Hexagonal Zn3SeC3 from first principles

Zn3SeC3 was built from Ca3SeC3 (P-6m2) by replacing Ca by Zn.

Our DFT code relaxed the cell in r2SCAN, with our DFT code's soft PAW datasets, plane waves to 500 eV, Gaussian smearing of 0.1 eV. A copy was also relaxed with the hybrid HSE06 (our DFT code), PBEsol (our DFT code) and the machine-learned potential SevenNet-l3i5.

Computing times, on virtual CPUs of a shared AMD EPYC server
Method | k-points | One run
r2SCAN (our DFT code) | 13×13×5 | 49 s on 1 CPU
r2SCAN (VASP) | 13×13×5 | not given
PBEsol (our DFT code) | 13×13×5 | 27 s on 1 CPU
HSE06 (our DFT code) | 12×12×5 | 44 s on 8 CPUs
HISS (our DFT code) | 12×12×5 | 48 s on 8 CPUs
SevenNet-l3i5 | n/a | under 1 s on 1 CPU
One run is the wall time to compute the 7-atom cell from scratch, at fixed geometry with those k-points, plus any analysis of its bands, orbitals and charges, which differs between methods.

A machine-learned potential finds that this structure, once disturbed, distorts and gains at least 374 meV per atom. The formation energy's elemental references include diamond-cubic C. HSE06 tends to make a metal's bands too wide and its moments too large, so a GGA is often nearer to measurement. The density of states is a broadened average over interpolated bands, and can be 20% or more from the value at the Fermi level itself.

data_Zn3SeC3
_symmetry_space_group_name_H-M 'P-6m2'
_symmetry_Int_Tables_number 187
_cell_length_a 3.567
_cell_length_b 3.567
_cell_length_c 8.28
_cell_angle_alpha 90
_cell_angle_beta 90
_cell_angle_gamma 120
loop_
_atom_site_label
_atom_site_fract_x
_atom_site_fract_y
_atom_site_fract_z
C1 0.6667 0.3333 0
C2 0.6667 0.3333 0.1649
Zn1 0 0 0
Zn2 0.3333 0.6667 0.3026
Se1 0 0 0.5

At 0 K, PBEsol finds it unstable, with imaginary vibration at the zone centre (down to 342i cm⁻¹). In r2SCAN it is unstable against its elements.

Property | r2SCAN | HSE06 | PBEsol | SevenNet-l3i5
Formation energy (eV/atom) | 0.648 | 0.719 | 0.752 | 0.503
Volume per atom (Å³) | 13.04 | 13.20 | 12.66 | 13.38
Density of states at E_F (states/eV per atom) | 0.25 | 0.15 | 0.32 | n/a
Highest phonon at Γ (cm⁻¹) | n/a | 1535 | 1418 | 1769

It has no band gap in r2SCAN, and the states at the Fermi level are mainly C p and Se p. It has none in HSE06 or HISS either.